Relaxed structures from a DFT study of As on O's site in SnO2 (P42/mnm)

They can include metastable forms and reference structures, such as a clean host or a free molecule. Learned potentials proposed many of the starting structures, and made any amorphous part.

A periodic cell (AsO95Sn48, charge -1), relaxed in r2SCAN:
144
Lattice="-9.5187 -9.5187 0 9.5187 -9.5187 0 0 -9.5187 9.6027" pbc="T T T"
O -1.442 -15.763 0.001
O 3.304 -15.593 0
Sn -0.016 -14.263 0
Sn 4.769 -14.256 0
O -3.308 -12.85 0
O 1.452 -12.819 0
O -6.109 -11.13 0
O -1.461 -10.98 0
O 3.296 -10.977 0
O 7.915 -11.042 0
Sn 9.229 -9.609 0.002
Sn -0.014 -9.524 0
Sn 4.752 -9.532 0
As -7.614 -8.701 -0.001
O -3.25 -8.097 0
O 1.45 -8.075 0
O 6.222 -8.091 0
O -1.478 -6.211 0
O 3.293 -6.214 0
Sn -0.025 -4.771 0
Sn 4.727 -4.739 0
O -3.316 -3.325 0
O 1.446 -3.343 0
Sn -2.408 -16.651 1.607
O -3.855 -15.206 1.588
O 0.907 -15.145 1.619
O -5.709 -13.376 1.618
O -0.948 -13.342 1.598
O 3.853 -13.322 1.626
Sn -7.173 -11.92 1.603
Sn -2.403 -11.898 1.59
Sn 2.373 -11.901 1.605
Sn 7.093 -11.939 1.642
O -3.847 -10.466 1.589
O 0.913 -10.454 1.595
O 5.657 -10.463 1.61
O -0.921 -8.59 1.598
O 3.832 -8.59 1.591
Sn -2.399 -7.152 1.609
Sn 2.369 -7.142 1.591
O -3.835 -5.68 1.622
O 0.911 -5.693 1.595
O -0.944 -3.841 1.607
O -1.043 -18.166 1.672
Sn 2.424 -16.552 1.675
O -8.775 -10.652 1.679
O -5.425 -8.424 1.69
O -1.51 -20.494 3.226
Sn 0.003 -19.062 3.214
O -3.339 -17.561 3.211
O -6.228 -15.743 3.193
O -1.468 -15.719 3.193
Sn -4.77 -14.29 3.201
Sn -0.016 -14.256 3.209
Sn 4.758 -14.274 3.217
O -8.031 -12.88 3.225
O -3.311 -12.837 3.194
O 1.455 -12.819 3.21
O 6.205 -12.845 3.234
O -1.473 -10.974 3.189
O 3.29 -10.96 3.203
O -6.246 -10.941 3.18
Sn -4.727 -9.525 3.211
Sn -0.016 -9.527 3.193
Sn 4.748 -9.511 3.201
O -3.232 -8.099 3.24
O 1.445 -8.083 3.17
O -1.457 -6.208 3.199
Sn -0.002 -4.766 3.2
O 1.453 -17.597 3.265
O 3.276 -15.679 3.274
Sn -2.389 -21.42 4.821
O 0.903 -19.99 4.824
O -0.917 -18.119 4.801
O 3.838 -18.108 4.806
Sn -2.361 -16.655 4.793
Sn 2.351 -16.683 4.836
O -3.836 -15.21 4.794
O 0.898 -15.218 4.803
O 5.681 -15.21 4.809
O -5.67 -13.332 4.79
O -0.934 -13.348 4.805
O 3.848 -13.332 4.813
O 8.585 -13.35 4.798
Sn -7.135 -11.892 4.795
Sn -2.389 -11.9 4.782
Sn 2.384 -11.891 4.808
O -3.858 -10.466 4.808
O 0.903 -10.471 4.779
O 5.66 -10.467 4.794
O -0.918 -8.601 4.801
O 3.838 -8.591 4.796
Sn 2.352 -7.164 4.766
Sn -2.362 -7.136 4.809
O 0.898 -5.7 4.8
O -6.241 -15.678 6.328
O 1.454 -8.078 6.338
Sn -0.015 -23.777 6.395
O 1.455 -22.339 6.393
O -1.472 -20.494 6.414
O 3.29 -20.478 6.4
Sn -4.725 -19.044 6.391
Sn -0.016 -19.046 6.41
Sn 4.747 -19.029 6.401
O -3.227 -17.62 6.36
O 1.445 -17.601 6.433
O 6.181 -17.562 6.393
O -1.457 -15.726 6.404
O 3.291 -15.743 6.41
O 8.051 -15.72 6.409
Sn -4.76 -14.274 6.386
Sn -0.002 -14.284 6.402
Sn 4.748 -14.29 6.402
O 1.486 -12.879 6.378
O -3.314 -12.844 6.369
O 6.208 -12.837 6.409
O -1.509 -10.975 6.378
O 3.273 -10.94 6.423
Sn 0.003 -9.542 6.39
O 8.479 -18.164 7.934
O -5.416 -17.937 7.91
Sn -7.09 -16.554 7.927
O 0.747 -10.649 7.925
O 0.908 -24.667 7.985
O -0.948 -22.862 8.004
O 3.854 -22.841 7.977
Sn -2.402 -21.418 8.012
Sn 2.374 -21.42 7.997
O -3.847 -19.986 8.012
O 0.913 -19.973 8.007
O 5.657 -19.982 7.993
O -0.921 -18.109 8.005
O 3.832 -18.109 8.012
Sn -2.399 -16.671 7.994
Sn 2.368 -16.66 8.012
Sn 7.111 -16.651 7.996
O -3.835 -15.199 7.981
O 0.91 -15.211 8.007
O 5.664 -15.206 8.014
O -0.944 -13.36 7.996
O 3.809 -13.377 7.985
Sn -2.426 -11.939 7.961
Sn 2.346 -11.92 7.999
Sn -4.791 -19 9.601

A periodic cell (AsO95Sn48, charge +1), relaxed in r2SCAN:
144
Lattice="-9.5187 -9.5187 0 9.5187 -9.5187 0 0 -9.5187 9.6027" pbc="T T T"
O -0.877 -16.08 -0.001
Sn -4.72 -14.296 0
Sn 0.087 -14.104 0
O -3.339 -12.784 0
O 6.148 -12.828 0
O 1.459 -12.667 0
O -6.214 -10.98 0
O -1.429 -10.991 0
O 3.362 -10.975 0
Sn -4.777 -9.496 0
Sn 0.009 -9.509 0
Sn 4.782 -9.51 0
O -3.337 -8.036 0
O 1.462 -8.048 0
O 6.253 -7.995 0
O -6.15 -6.243 0
O -1.456 -6.221 0
O 3.358 -6.231 0
Sn -4.765 -4.766 0
Sn -0.009 -4.764 0
O 1.421 -3.272 0
O -1.539 -1.667 0
Sn -0.143 -0.359 0.001
O -3.709 -15.186 1.574
O 1.077 -14.929 1.642
O -5.665 -13.394 1.592
O -1.008 -13.405 1.573
O 3.81 -13.374 1.618
Sn 7.073 -11.969 1.648
Sn -7.11 -11.929 1.603
Sn -2.402 -11.876 1.59
Sn 2.416 -11.859 1.62
O -8.586 -10.488 1.633
O -3.841 -10.41 1.595
O 0.959 -10.406 1.597
O 5.719 -10.417 1.607
O -5.744 -8.594 1.595
O -0.943 -8.603 1.591
O 3.863 -8.588 1.596
Sn -2.386 -7.135 1.597
Sn 2.395 -7.134 1.585
O -3.828 -5.662 1.623
O 0.951 -5.663 1.59
O -0.961 -3.872 1.608
O -1.124 -18.332 1.686
Sn -2.377 -16.745 1.67
Sn 2.44 -16.536 1.712
O -1.429 -20.567 3.215
Sn 0.001 -19.052 3.226
O -1.379 -15.792 3.186
O -6.174 -15.75 3.176
Sn -4.727 -14.29 3.193
Sn 4.765 -14.266 3.227
Sn -0.005 -14.232 3.213
O -8.061 -12.824 3.196
O -3.315 -12.802 3.188
O 1.422 -12.738 3.217
O -6.196 -10.986 3.19
O -1.429 -10.995 3.175
O 3.345 -10.979 3.219
Sn -4.773 -9.503 3.199
Sn 0.003 -9.518 3.185
Sn 4.764 -9.514 3.215
O -3.33 -8.039 3.19
O 1.441 -8.047 3.162
O -1.428 -6.23 3.191
Sn 0.008 -4.758 3.196
O -3.362 -17.537 3.258
O 1.418 -17.535 3.257
O 3.355 -15.735 3.294
O 6.17 -12.806 3.25
Sn 2.36 -7.145 4.748
Sn -2.374 -21.4 4.826
O -3.816 -19.937 4.818
O 0.948 -19.939 4.812
O -0.952 -18.146 4.825
O 3.804 -18.129 4.801
Sn -2.359 -16.653 4.825
O -8.572 -15.167 4.795
O -3.782 -15.173 4.788
O 0.946 -15.168 4.808
O 5.736 -15.174 4.815
O -5.689 -13.364 4.777
O -0.957 -13.377 4.803
O 3.829 -13.364 4.826
O 8.561 -13.377 4.8
Sn -7.131 -11.893 4.789
Sn -2.373 -11.881 4.777
Sn 2.388 -11.893 4.814
O -3.815 -10.418 4.785
O 0.948 -10.421 4.791
O -0.952 -8.627 4.778
O 3.803 -8.611 4.802
Sn -2.359 -7.135 4.777
Sn 2.36 -16.665 4.854
O 6.158 -17.539 6.344
O -6.163 -15.735 6.309
O 1.418 -8.015 6.346
Sn -0.005 -23.749 6.389
O 1.421 -22.255 6.385
O -1.43 -20.514 6.428
O 3.345 -20.498 6.384
Sn -4.774 -19.021 6.404
Sn 0.002 -19.037 6.417
Sn 4.764 -19.033 6.387
O -3.33 -17.557 6.413
O 1.441 -17.566 6.441
O 3.344 -15.75 6.426
O 8.14 -15.792 6.417
O -1.428 -15.749 6.412
Sn -4.753 -14.265 6.376
Sn 0.008 -14.277 6.407
Sn 4.791 -14.29 6.409
O -3.348 -12.806 6.352
O 1.458 -12.824 6.407
O 6.203 -12.802 6.415
O -1.429 -11.048 6.388
O 3.322 -10.986 6.412
Sn 0.001 -9.533 6.377
O 8.397 -18.329 7.918
Sn 7.142 -16.745 7.933
Sn -7.079 -16.534 7.89
O 1.078 -24.444 7.96
O -1.009 -22.924 8.03
O 3.811 -22.892 7.985
Sn -2.402 -21.395 8.012
Sn 2.416 -21.377 7.982
O -3.842 -19.928 8.008
O 0.959 -19.924 8.005
O 5.719 -19.936 7.996
O -5.746 -18.113 8.008
O -0.943 -18.122 8.012
O 3.863 -18.107 8.006
Sn -2.386 -16.653 8.006
Sn 2.395 -16.652 8.018
O -3.828 -15.181 7.98
O 0.952 -15.182 8.013
O 5.808 -15.187 8.029
O -0.961 -13.39 7.995
O 3.853 -13.394 8.01
Sn -2.446 -11.969 7.955
Sn 2.408 -11.928 7.999
O 0.934 -10.487 7.971
As 0.714 -26.676 9.602

A periodic cell (AsO95Sn48, charge +3), relaxed in r2SCAN:
144
Lattice="-9.5187 -9.5187 0 9.5187 -9.5187 0 0 -9.5187 9.6027" pbc="T T T"
As 0.205 -17.79 0
O -1.371 -15.798 0
Sn -4.706 -14.316 0
Sn 4.725 -14.301 0
Sn -0.002 -14.225 0
O 6.16 -12.867 0
O -3.315 -12.813 0
O 1.464 -12.822 0
O -6.29 -10.966 0
O -1.477 -10.963 0
O 3.317 -10.979 0
O 7.916 -11.035 0
Sn -4.785 -9.509 0
Sn -0.006 -9.51 0
Sn 4.746 -9.499 0
O -3.354 -8.051 0
O 1.444 -8.038 0
O 6.229 -8.045 0
O -6.284 -6.292 0
O -1.505 -6.207 0
O 3.323 -6.2 0
Sn -0.058 -4.792 0
O 1.305 -3.086 0
Sn 0.323 -1.229 0
O -0.819 -17.974 1.515
Sn -2.419 -16.628 1.622
O -3.81 -15.183 1.614
O 0.924 -15.202 1.599
O -5.639 -13.406 1.584
O -0.948 -13.363 1.599
O 3.797 -13.403 1.604
Sn -2.395 -11.881 1.6
Sn 2.383 -11.888 1.592
Sn 7.032 -11.944 1.626
O -3.891 -10.438 1.6
O 0.923 -10.44 1.585
O 5.663 -10.438 1.593
O -5.796 -8.616 1.588
O -0.942 -8.589 1.591
O 3.845 -8.568 1.601
Sn -2.399 -7.148 1.601
Sn 2.382 -7.121 1.585
O -3.887 -5.716 1.602
O 0.945 -5.626 1.572
O -0.917 -3.779 1.591
Sn 2.449 -16.543 1.721
Sn -6.97 -11.959 1.714
O -8.484 -10.596 1.865
O -1.486 -20.442 3.154
Sn 0.007 -19.04 3.247
O -3.263 -17.607 3.2
O 1.438 -17.558 3.197
O -6.209 -15.72 3.182
O -1.456 -15.725 3.206
Sn -4.735 -14.285 3.232
Sn -0.023 -14.259 3.214
Sn 4.773 -14.27 3.213
O -7.979 -12.9 3.238
O -3.306 -12.807 3.204
O 1.447 -12.829 3.176
O 6.209 -12.826 3.237
O -1.464 -10.954 3.187
O 3.315 -10.981 3.182
Sn -4.76 -9.5 3.223
Sn 0.002 -9.518 3.173
Sn 4.752 -9.508 3.197
O -3.322 -8.052 3.199
O 1.435 -8.044 3.166
O -1.462 -6.197 3.178
Sn 0.003 -4.746 3.197
O 3.328 -15.717 3.292
O -6.131 -11.007 3.282
Sn 2.355 -7.136 4.747
O -0.915 -22.832 4.784
Sn -2.369 -21.378 4.809
Sn 2.378 -21.432 4.845
O 0.931 -19.961 4.833
O -3.815 -19.928 4.787
O -0.914 -18.105 4.813
O 3.813 -18.104 4.812
Sn -2.364 -16.651 4.813
O -3.815 -15.211 4.806
O 0.897 -15.212 4.801
O 5.704 -15.211 4.797
O -5.67 -13.355 4.811
O 3.849 -13.355 4.793
O -0.915 -13.313 4.82
Sn -2.369 -11.858 4.795
Sn 2.378 -11.913 4.758
O -3.814 -10.409 4.816
O 0.931 -10.442 4.77
O -0.913 -8.585 4.791
O 3.815 -8.584 4.791
Sn -2.364 -7.132 4.79
O 0.897 -5.694 4.803
Sn 2.354 -16.655 4.856
O -6.191 -15.716 6.311
O 3.387 -11.007 6.321
Sn -0.022 -23.777 6.39
O 1.448 -22.349 6.428
O -1.464 -20.473 6.417
O 3.316 -20.5 6.421
Sn -4.76 -19.019 6.38
Sn 0.002 -19.036 6.43
Sn 4.752 -19.026 6.406
O -3.323 -17.57 6.405
O 1.434 -17.563 6.437
O 6.253 -17.605 6.403
O -1.462 -15.716 6.425
O 3.31 -15.721 6.421
O 8.062 -15.725 6.397
Sn -4.745 -14.269 6.39
Sn 0.003 -14.264 6.406
Sn 4.783 -14.286 6.371
O 1.539 -12.9 6.365
O -3.309 -12.825 6.367
O 6.213 -12.807 6.399
O -1.485 -10.923 6.449
Sn 0.008 -9.521 6.356
O 1.441 -8.041 6.406
O 1.036 -10.595 7.738
Sn -7.068 -16.542 7.882
Sn 2.549 -11.959 7.889
O 0.924 -24.721 8.004
O -0.948 -22.882 8.004
O 3.797 -22.922 7.999
Sn -2.395 -21.4 8.004
Sn 2.383 -21.406 8.011
O -3.891 -19.956 8.004
O 0.923 -19.959 8.018
O 5.663 -19.956 8.01
O -5.796 -18.135 8.016
O -0.942 -18.108 8.012
O 3.845 -18.087 8.003
Sn -2.399 -16.666 8.003
Sn 2.382 -16.64 8.018
Sn 7.099 -16.629 7.981
O -3.888 -15.236 8.002
O 5.708 -15.183 7.989
O 0.945 -15.145 8.031
O 3.879 -13.407 8.02
O -0.917 -13.297 8.013
Sn -2.487 -11.943 7.978
O 8.699 -17.975 8.089

A periodic cell (AsO95Sn48, atomic moments summing to 0.6 μB), relaxed in r2SCAN:
144
Lattice="-9.5187 -9.5187 0 9.5187 -9.5187 0 0 -9.5187 9.6027" pbc="T T T"
O -1.374 -15.788 -0.001
Sn -4.746 -14.283 0
Sn 4.769 -14.261 0
Sn 0.018 -14.217 -0.001
O -3.326 -12.805 0
O 1.442 -12.756 0
O 6.166 -12.829 0
O -1.457 -10.969 0
O 3.321 -10.983 0
O -6.243 -10.942 -0.001
Sn -4.756 -9.505 0
Sn -0.006 -9.513 0
Sn 4.754 -9.52 0
O 1.444 -8.051 0
O -3.314 -8.042 0
O 6.189 -8.044 -0.001
O -6.107 -6.195 0
O -1.466 -6.208 0
O 3.319 -6.213 0
O 1.425 -3.281 0
O -1.57 -1.643 0
Sn -0.191 -0.319 0.001
Sn -2.386 -16.683 1.608
O -3.805 -15.189 1.594
O 1.027 -15.013 1.642
O -5.685 -13.359 1.59
O -0.963 -13.352 1.594
O 3.824 -13.356 1.626
Sn -7.135 -11.909 1.604
Sn -2.393 -11.888 1.592
Sn 2.381 -11.886 1.61
O -8.649 -10.529 1.642
O -3.838 -10.436 1.597
O 0.929 -10.426 1.597
O 5.68 -10.444 1.606
O -5.649 -8.575 1.619
O -0.941 -8.592 1.594
O 3.827 -8.595 1.595
Sn -2.386 -7.13 1.606
Sn 2.379 -7.131 1.584
O -3.823 -5.656 1.631
O 0.928 -5.668 1.59
O -0.962 -3.855 1.61
O -1.106 -18.279 1.655
Sn 2.514 -16.539 1.724
Sn 7.069 -11.954 1.651
O -1.454 -20.536 3.214
Sn -0.012 -19.029 3.211
O -3.353 -17.539 3.219
O -1.415 -15.762 3.183
O -6.208 -15.735 3.178
Sn -4.755 -14.276 3.191
Sn 4.769 -14.253 3.232
Sn -0.009 -14.244 3.208
O -8.057 -12.832 3.205
O -3.318 -12.804 3.192
O 1.431 -12.768 3.221
O -6.214 -10.967 3.192
O -1.452 -10.971 3.183
O 3.315 -10.967 3.206
Sn -4.752 -9.517 3.21
Sn -0.008 -9.516 3.191
Sn 4.755 -9.505 3.202
O 1.433 -8.056 3.16
O -3.31 -8.048 3.209
O -1.443 -6.219 3.204
Sn 0 -4.755 3.199
O 1.445 -17.554 3.258
O 3.356 -15.713 3.316
O 6.185 -12.812 3.252
Sn 2.351 -7.152 4.744
Sn -2.373 -21.399 4.826
Sn 2.378 -21.399 4.794
O -3.828 -19.947 4.8
O 0.922 -19.945 4.805
O -0.947 -18.125 4.815
O 3.815 -18.12 4.806
Sn -2.373 -16.647 4.797
Sn 7.146 -16.647 4.805
O -8.589 -15.181 4.793
O -3.804 -15.172 4.78
O 0.928 -15.182 4.808
O 5.714 -15.173 4.822
O -0.947 -13.362 4.802
O 8.571 -13.362 4.801
O -5.688 -13.34 4.778
O 3.83 -13.341 4.824
Sn -2.373 -11.88 4.776
Sn 2.377 -11.88 4.808
O -3.827 -10.429 4.802
O 0.922 -10.426 4.797
O -0.947 -8.606 4.788
O 3.815 -8.601 4.796
Sn 2.351 -16.671 4.858
O -6.163 -15.713 6.286
O 1.446 -8.035 6.343
Sn -0.01 -23.762 6.394
O 1.43 -22.285 6.381
O -1.452 -20.49 6.419
O 3.315 -20.486 6.396
Sn -4.752 -19.035 6.392
Sn -0.008 -19.035 6.411
Sn 4.755 -19.023 6.401
O -3.31 -17.567 6.394
O 1.433 -17.575 6.443
O 6.168 -17.54 6.383
O 8.103 -15.761 6.419
O -1.443 -15.737 6.398
O 3.311 -15.736 6.424
Sn -4.749 -14.253 6.37
Sn 0.001 -14.274 6.404
Sn 4.763 -14.276 6.411
O -3.333 -12.812 6.35
O 1.461 -12.832 6.398
O 6.2 -12.803 6.411
O -1.454 -11.016 6.388
O 3.304 -10.966 6.41
Sn -0.012 -9.51 6.391
O 8.417 -18.275 7.949
Sn -7.006 -16.539 7.879
O 1.027 -24.53 7.959
O -0.964 -22.87 8.008
O 3.824 -22.875 7.976
Sn -2.393 -21.407 8.01
Sn 2.38 -21.405 7.992
O -3.838 -19.954 8.005
O 5.681 -19.963 7.996
O 0.929 -19.944 8.005
O -5.649 -18.094 7.984
O -0.941 -18.111 8.008
O 3.828 -18.114 8.007
Sn 2.379 -16.65 8.018
Sn 7.133 -16.682 7.994
Sn -2.386 -16.648 7.997
O -3.824 -15.176 7.971
O 0.929 -15.187 8.012
O 5.713 -15.19 8.008
O -0.962 -13.374 7.992
O 3.833 -13.359 8.012
Sn -2.449 -11.954 7.951
Sn 2.383 -11.909 7.998
O 0.87 -10.528 7.961
As 1.014 -26.837 9.6
Sn -0.018 -14.273 9.602

A periodic cell (AsO95Sn48, charge +2, atomic moments summing to 0.8 μB), relaxed in r2SCAN:
144
Lattice="-9.5187 -9.5187 0 9.5187 -9.5187 0 0 -9.5187 9.6027" pbc="T T T"
O -0.956 -16.044 0.021
Sn 0.068 -14.086 0.018
O 3.356 -10.977 0.002
Sn -4.776 -9.505 0.003
Sn 4.775 -9.512 0
O 1.461 -8.048 0.001
O 6.264 -8.018 0.007
O -1.472 -6.211 0
O 3.352 -6.225 0.002
Sn -0.016 -4.764 0
As 0.558 -17.132 0.123
O -3.733 -15.181 1.576
O 1.046 -14.966 1.649
O -5.669 -13.388 1.589
O -1.001 -13.386 1.587
O 3.804 -13.382 1.615
Sn 7.076 -11.958 1.639
Sn -7.111 -11.929 1.602
Sn -2.411 -11.869 1.591
Sn 2.414 -11.861 1.621
O -8.581 -10.467 1.609
O -3.856 -10.409 1.599
O 0.951 -10.418 1.587
O 5.723 -10.409 1.606
O -5.761 -8.585 1.583
O -0.947 -8.603 1.585
O 3.865 -8.581 1.598
Sn -2.395 -7.138 1.592
Sn 2.393 -7.129 1.587
O -3.854 -5.675 1.614
O 0.943 -5.662 1.591
O -0.948 -3.844 1.603
O -0.98 -18.179 1.653
Sn -2.413 -16.719 1.679
Sn 2.477 -16.505 1.73
O -1.44 -20.512 3.194
Sn 0.025 -19.044 3.228
O 1.444 -17.529 3.235
O -1.41 -15.763 3.192
O -6.182 -15.747 3.183
Sn -4.738 -14.283 3.197
Sn -0.016 -14.227 3.228
Sn 4.778 -14.249 3.229
O -8.07 -12.822 3.193
O -3.317 -12.803 3.186
O 1.425 -12.75 3.214
O 6.191 -12.8 3.244
O -6.215 -10.981 3.192
O -1.439 -10.987 3.175
O 3.343 -10.982 3.215
Sn -4.789 -9.502 3.201
Sn 0 -9.521 3.172
Sn 4.758 -9.519 3.213
O 1.442 -8.053 3.164
O -3.342 -8.04 3.185
O -1.446 -6.218 3.181
Sn 0.001 -4.758 3.194
O -3.336 -17.567 3.259
O 3.362 -15.712 3.314
Sn -2.36 -21.389 4.82
O -3.816 -19.941 4.812
O 0.944 -19.949 4.815
O -0.929 -18.125 4.818
O 3.79 -18.128 4.801
Sn -2.358 -16.648 4.83
O -8.59 -15.19 4.798
O -3.792 -15.177 4.787
O 0.929 -15.178 4.812
O 5.739 -15.167 4.809
O -5.691 -13.36 4.779
O -0.959 -13.363 4.813
O 3.842 -13.352 4.826
O 8.574 -13.366 4.801
Sn -7.143 -11.911 4.793
Sn -2.384 -11.875 4.773
Sn 2.388 -11.895 4.811
O -3.834 -10.422 4.783
O 0.952 -10.412 4.782
O -0.94 -8.604 4.761
O 3.801 -8.611 4.805
Sn 2.356 -7.151 4.751
Sn -2.37 -7.134 4.768
Sn 2.358 -16.654 4.863
O 6.149 -17.55 6.33
O -6.171 -15.721 6.302
Sn -0.012 -9.526 6.349
Sn -0.013 -23.78 6.392
O 1.435 -22.315 6.408
O -1.429 -20.504 6.425
O 3.328 -20.505 6.381
Sn -4.768 -19.03 6.398
Sn 0.003 -19.031 6.419
Sn 4.746 -19.037 6.385
O -3.334 -17.559 6.411
O 1.443 -17.566 6.443
O 8.112 -15.788 6.414
O -1.442 -15.736 6.421
O 3.343 -15.742 6.428
Sn -4.749 -14.261 6.374
Sn 0.002 -14.269 6.413
Sn 4.798 -14.289 6.405
O -3.349 -12.806 6.353
O 1.465 -12.831 6.4
O 6.22 -12.805 6.412
O -1.447 -11.027 6.384
O 3.326 -10.985 6.407
O 1.429 -8.014 6.398
O 8.429 -18.294 7.901
Sn 7.111 -16.759 7.922
Sn -7.034 -16.539 7.887
O 0.949 -10.499 7.917
O 1.006 -24.603 8.014
O -0.979 -22.92 8.026
O 3.801 -22.904 7.987
Sn -2.399 -21.394 8.007
Sn 2.416 -21.376 7.984
O -3.845 -19.927 8.007
O 0.951 -19.936 8.005
O 5.705 -19.935 7.99
O -5.76 -18.118 8.019
O -0.946 -18.12 8.011
O 3.86 -18.102 8.008
Sn -2.391 -16.655 8.008
Sn 2.394 -16.645 8.02
O -3.855 -15.199 7.985
O 0.943 -15.179 8.015
O 5.8 -15.194 8.031
O -0.952 -13.362 8.001
O 3.864 -13.394 8.007
Sn -2.454 -11.96 7.95
Sn 2.423 -11.944 7.988
Sn -0.089 -9.928 9.532
Sn -4.726 -23.811 9.601
Sn 4.755 -23.794 9.6
O -3.33 -22.31 9.599
O 6.156 -22.347 9.6
O 1.485 -22.227 9.598
O -6.224 -20.492 9.596
O -1.433 -20.513 9.6
Sn 0.005 -19.025 9.598
O -3.348 -17.555 9.6
O -6.194 -15.759 9.597
O 1.417 -12.781 9.596
O -1.576 -11.123 9.597

A periodic cell (AsO95Sn48, charge +5), relaxed in r2SCAN:
144
Lattice="-9.5187 -9.5187 0 9.5187 -9.5187 0 0 -9.5187 9.6027" pbc="T T T"
Sn -0.004 -14.233 0.028
O -3.289 -12.825 0.009
O 6.218 -12.806 0.028
O -6.201 -11.08 0.007
O -1.414 -11.022 0.001
O 3.336 -11.022 0.014
Sn -4.712 -9.736 0.029
Sn 0.029 -9.55 0.006
O 1.446 -8.069 0.012
O -1.462 -6.234 0.039
O 3.321 -6.23 0.009
Sn 0.003 -4.763 0.007
Sn 4.758 -4.761 0.005
O 1.381 -3.252 0.003
Sn 4.725 -14.1 0.089
Sn -0.082 -0.246 0.054
O -0.826 -18.09 1.526
O 0.983 -15.299 1.52
O -5.725 -8.643 1.519
Sn -2.36 -16.666 1.584
O -3.798 -15.214 1.573
O -5.688 -13.388 1.6
O -0.892 -13.398 1.633
Sn -7.132 -11.951 1.619
Sn -2.336 -11.929 1.606
Sn 2.369 -11.88 1.616
Sn 7.131 -11.916 1.648
O -8.489 -10.367 1.592
O -3.775 -10.433 1.642
O 0.933 -10.433 1.608
O 5.708 -10.436 1.608
O -0.998 -8.615 1.553
O 3.842 -8.608 1.589
Sn 2.391 -7.151 1.605
Sn -2.426 -7.132 1.612
O -3.851 -5.655 1.599
O 0.948 -5.684 1.59
O -0.942 -3.857 1.6
Sn 2.557 -16.566 1.695
O 3.796 -13.361 1.692
O -1.398 -20.472 3.176
Sn 0.023 -18.976 3.212
O -3.312 -17.579 3.194
O 1.499 -17.539 3.188
O -6.164 -15.769 3.208
O -1.414 -15.791 3.191
Sn -4.726 -14.302 3.164
Sn 0.026 -14.335 3.213
O 1.452 -12.865 3.18
O -8.096 -12.811 3.199
O -3.29 -12.832 3.185
O 6.23 -12.808 3.235
O -6.212 -10.977 3.185
O -1.415 -10.982 3.188
O 3.313 -10.988 3.218
Sn -4.771 -9.532 3.222
Sn -0.006 -9.484 3.167
Sn 4.74 -9.514 3.191
O -3.351 -8.048 3.19
O 1.462 -8.049 3.234
O -1.444 -6.254 3.204
Sn 0.017 -4.8 3.181
O 3.39 -15.732 3.284
Sn 4.82 -14.27 3.262
O -5.72 -13.347 4.717
Sn -2.319 -21.406 4.798
Sn 2.363 -21.402 4.786
O -3.756 -19.935 4.761
O 0.946 -19.928 4.78
O -0.98 -18.129 4.836
O 3.848 -18.127 4.822
Sn -2.42 -16.654 4.786
Sn -7.077 -16.638 4.814
O -8.54 -15.21 4.819
O -3.825 -15.172 4.81
O 0.956 -15.211 4.813
O 5.725 -15.208 4.846
O -0.924 -13.38 4.796
O 3.839 -13.373 4.821
O 8.605 -13.37 4.754
Sn 2.369 -11.959 4.776
Sn -2.352 -11.898 4.759
O 0.964 -10.453 4.753
O -3.803 -10.442 4.801
O -0.928 -8.634 4.808
Sn -2.373 -7.161 4.809
O -5.695 -18.157 4.872
Sn 2.403 -16.671 4.857
Sn -0.017 -23.76 6.336
Sn -4.787 -14.103 6.31
Sn -0.002 -9.665 6.312
O 1.482 -22.373 6.407
O -1.403 -20.528 6.406
O 3.334 -20.533 6.387
Sn -4.732 -19.252 6.363
Sn 0.034 -19.067 6.395
Sn 4.781 -19.057 6.412
O 1.447 -17.587 6.425
O 6.298 -17.635 6.442
O -1.453 -15.763 6.362
O 8.117 -15.764 6.404
O -6.095 -15.738 6.446
O 3.322 -15.742 6.436
Sn 0.006 -14.284 6.396
Sn 4.765 -14.27 6.413
O -3.288 -12.803 6.36
O 1.397 -12.792 6.407
O 6.232 -12.808 6.39
O 3.288 -11.065 6.392
O -1.464 -10.999 6.435
O 1.353 -8.023 6.45
O -3.548 -17.456 6.587
O 0.861 -24.841 7.96
O -0.874 -22.911 7.99
O 3.854 -22.86 8.001
Sn -2.328 -21.471 8.001
Sn 2.389 -21.398 7.999
O -3.766 -20.011 7.994
O 0.943 -19.974 8.004
O 5.698 -19.995 8.007
O -5.829 -18.435 8.017
O -0.929 -18.191 8.001
O 3.85 -18.137 8.007
Sn 2.393 -16.67 8.025
Sn -5.167 -16.621 7.996
Sn -2.16 -16.647 8.003
Sn 7.104 -16.585 7.997
O 0.888 -15.23 8.007
O 5.701 -15.162 8.009
O -3.814 -15.14 8.012
O -0.982 -13.415 8.001
O 3.826 -13.377 8.01
Sn -2.423 -11.962 7.988
Sn 2.374 -11.961 8.004
O 0.957 -10.39 8.017
O 8.914 -17.902 8.066
As -8.389 -17.028 8.124
O -3.546 -17.456 9.433
O -1.401 -25.259 9.587
O 1.501 -22.39 9.594
Sn 4.773 -19.054 9.601
O 6.305 -17.633 9.569
O -6.119 -15.761 9.571
O -1.52 -11.046 9.583
